Relaxed structures: IrGe4

A uniaxial stress strained IrGe4 along [11-20]. Positive strain is tensile. The atoms and the rest of the lattice relaxed, so that the only stress is the imposed one.

IrGe4 (P3121), -1% uniaxial strain along [11-20], relaxed in r2SCAN:
{"group": "C2", "cell": {"a": 10.841, "b": 6.173, "c": 7.816, "beta": 90.14}, "sites": [["Ge", "2a", 0, 0.0762, 0], ["Ge", "2a", 0, 0.6149, 0], ["Ge", "4c", 0.0368, 0.9616, 0.667], ["Ge", "4c", 0.1103, 0.3712, 0.783], ["Ge", "4c", 0.1316, 0.6499, 0.4504], ["Ge", "4c", 0.1918, 0.193, 0.3348], ["Ge", "4c", 0.24, 0.9781, 0.8831], ["Ir", "2b", 0, 0.3174, 0.5], ["Ir", "4c", 0.1586, 0.842, 0.1665]]}

IrGe4 (P3121), -1% uniaxial strain along [11-20], relaxed in PBEsol:
{"group": "C2", "cell": {"a": 10.786, "b": 6.14, "c": 7.802, "beta": 90.17}, "sites": [["Ge", "2a", 0, 0.0844, 0], ["Ge", "2a", 0, 0.6178, 0], ["Ge", "4c", 0.0408, 0.9575, 0.6672], ["Ge", "4c", 0.1111, 0.3748, 0.7808], ["Ge", "4c", 0.1328, 0.6474, 0.4482], ["Ge", "4c", 0.1903, 0.1914, 0.3351], ["Ge", "4c", 0.2418, 0.9772, 0.885], ["Ir", "2b", 0, 0.3154, 0.5], ["Ir", "4c", 0.1577, 0.8428, 0.1665]]}

IrGe4 (P3121), -1% uniaxial strain along [11-20], relaxed in HSE06:
{"group": "C2", "cell": {"a": 10.815, "b": 6.158, "c": 7.791, "beta": 90.16}, "sites": [["Ge", "2a", 0, 0.0772, 0], ["Ge", "2a", 0, 0.6165, 0], ["Ge", "4c", 0.0371, 0.9613, 0.667], ["Ge", "4c", 0.1105, 0.374, 0.7812], ["Ge", "4c", 0.1328, 0.648, 0.4484], ["Ge", "4c", 0.1911, 0.1921, 0.335], ["Ge", "4c", 0.2416, 0.9771, 0.885], ["Ir", "2b", 0, 0.3184, 0.5], ["Ir", "4c", 0.1591, 0.8415, 0.1665]]}

IrGe4 (P3121), +1% uniaxial strain along [11-20], relaxed in r2SCAN:
{"group": "C2", "cell": {"a": 10.759, "b": 6.297, "c": 7.787, "beta": 90.14}, "sites": [["Ge", "2a", 0, 0.3834, 0], ["Ge", "2a", 0, 0.9278, 0], ["Ge", "4c", 0.0374, 0.0359, 0.3335], ["Ge", "4c", 0.1092, 0.628, 0.216], ["Ge", "4c", 0.1302, 0.3505, 0.5499], ["Ge", "4c", 0.1924, 0.8087, 0.6681], ["Ge", "4c", 0.2411, 0.0205, 0.117], ["Ir", "2b", 0, 0.683, 0.5], ["Ir", "4c", 0.1587, 0.1593, 0.8332]]}

IrGe4 (P3121), +1% uniaxial strain along [11-20], relaxed in PBEsol:
{"group": "C2", "cell": {"a": 10.698, "b": 6.264, "c": 7.771, "beta": 90.17}, "sites": [["Ge", "2a", 0, 0.3803, 0], ["Ge", "2a", 0, 0.9198, 0], ["Ge", "4c", 0.0416, 0.0399, 0.3338], ["Ge", "4c", 0.1098, 0.6252, 0.2178], ["Ge", "4c", 0.1316, 0.3533, 0.5518], ["Ge", "4c", 0.1909, 0.8102, 0.6684], ["Ge", "4c", 0.2432, 0.0208, 0.1149], ["Ir", "2b", 0, 0.6848, 0.5], ["Ir", "4c", 0.1577, 0.1582, 0.8332]]}

IrGe4 (P3121), +1% uniaxial strain along [11-20], relaxed in HSE06:
{"group": "C2", "cell": {"a": 10.732, "b": 6.282, "c": 7.763, "beta": 90.16}, "sites": [["Ge", "2a", 0, 0.3819, 0], ["Ge", "2a", 0, 0.9273, 0], ["Ge", "4c", 0.0379, 0.0363, 0.3337], ["Ge", "4c", 0.1095, 0.6252, 0.2178], ["Ge", "4c", 0.1315, 0.3526, 0.5518], ["Ge", "4c", 0.1916, 0.8094, 0.6683], ["Ge", "4c", 0.2426, 0.0213, 0.115], ["Ir", "2b", 0, 0.6819, 0.5], ["Ir", "4c", 0.1592, 0.1598, 0.8332]]}

IrGe4 (P3121), +2% uniaxial strain along [11-20], relaxed in r2SCAN:
{"group": "C2", "cell": {"a": 10.721, "b": 6.36, "c": 7.772, "beta": 90.27}, "sites": [["Ge", "2a", 0, 0.3826, 0], ["Ge", "2a", 0, 0.9294, 0], ["Ge", "4c", 0.0378, 0.0349, 0.3337], ["Ge", "4c", 0.1088, 0.6275, 0.2156], ["Ge", "4c", 0.1297, 0.3509, 0.5501], ["Ge", "4c", 0.1926, 0.8095, 0.6694], ["Ge", "4c", 0.2414, 0.0198, 0.1172], ["Ir", "2b", 0, 0.6833, 0.5], ["Ir", "4c", 0.1587, 0.1598, 0.8332]]}

IrGe4 (P3121), +2% uniaxial strain along [11-20], relaxed in PBEsol:
{"group": "C2", "cell": {"a": 10.657, "b": 6.326, "c": 7.755, "beta": 90.33}, "sites": [["Ge", "2a", 0, 0.3793, 0], ["Ge", "2a", 0, 0.9216, 0], ["Ge", "4c", 0.0421, 0.0389, 0.3342], ["Ge", "4c", 0.1092, 0.6248, 0.2172], ["Ge", "4c", 0.131, 0.3537, 0.5518], ["Ge", "4c", 0.1911, 0.811, 0.6701], ["Ge", "4c", 0.2437, 0.0199, 0.115], ["Ir", "2b", 0, 0.6851, 0.5], ["Ir", "4c", 0.1577, 0.1587, 0.833]]}

IrGe4 (P3121), +2% uniaxial strain along [11-20], relaxed in HSE06:
{"group": "C2", "cell": {"a": 10.692, "b": 6.345, "c": 7.749, "beta": 90.29}, "sites": [["Ge", "2a", 0, 0.381, 0], ["Ge", "2a", 0, 0.9291, 0], ["Ge", "4c", 0.0384, 0.0354, 0.3338], ["Ge", "4c", 0.1091, 0.6243, 0.2174], ["Ge", "4c", 0.1309, 0.3529, 0.5519], ["Ge", "4c", 0.1918, 0.81, 0.6698], ["Ge", "4c", 0.2429, 0.0207, 0.1153], ["Ir", "2b", 0, 0.6825, 0.5], ["Ir", "4c", 0.1592, 0.1604, 0.8331]]}

IrGe4 (P3121), +2% uniaxial strain along [11-20], other dimensions held, relaxed in r2SCAN:
{"group": "C2", "cell": {"a": 10.799, "b": 6.36, "c": 7.802, "beta": 90.0}, "sites": [["Ge", "2a", 0, 0.3831, 0], ["Ge", "2a", 0, 0.9297, 0], ["Ge", "4c", 0.0366, 0.0347, 0.3334], ["Ge", "4c", 0.1092, 0.628, 0.2157], ["Ge", "4c", 0.1297, 0.3512, 0.5506], ["Ge", "4c", 0.1924, 0.8089, 0.6685], ["Ge", "4c", 0.241, 0.0198, 0.117], ["Ir", "2b", 0, 0.6829, 0.5], ["Ir", "4c", 0.1589, 0.1596, 0.8333]]}

IrGe4 (P3121), +2% uniaxial strain along [11-20], other dimensions held, relaxed in PBEsol:
{"group": "C2", "cell": {"a": 10.741, "b": 6.326, "c": 7.787, "beta": 90.0}, "sites": [["Ge", "2a", 0, 0.3798, 0], ["Ge", "2a", 0, 0.9215, 0], ["Ge", "4c", 0.0408, 0.0388, 0.3337], ["Ge", "4c", 0.1097, 0.6254, 0.2175], ["Ge", "4c", 0.131, 0.354, 0.5523], ["Ge", "4c", 0.1907, 0.8104, 0.6689], ["Ge", "4c", 0.2432, 0.0199, 0.1148], ["Ir", "2b", 0, 0.6847, 0.5], ["Ir", "4c", 0.1579, 0.1584, 0.8331]]}

IrGe4 (P3121), +2% uniaxial strain along [11-20], other dimensions held, relaxed in HSE06:
{"group": "C2", "cell": {"a": 10.774, "b": 6.345, "c": 7.777, "beta": 90.0}, "sites": [["Ge", "2a", 0, 0.3816, 0], ["Ge", "2a", 0, 0.9292, 0], ["Ge", "4c", 0.037, 0.0351, 0.3335], ["Ge", "4c", 0.1095, 0.6248, 0.2177], ["Ge", "4c", 0.131, 0.3533, 0.5525], ["Ge", "4c", 0.1916, 0.8095, 0.6687], ["Ge", "4c", 0.2425, 0.0208, 0.1151], ["Ir", "2b", 0, 0.6818, 0.5], ["Ir", "4c", 0.1595, 0.1602, 0.8333]]}
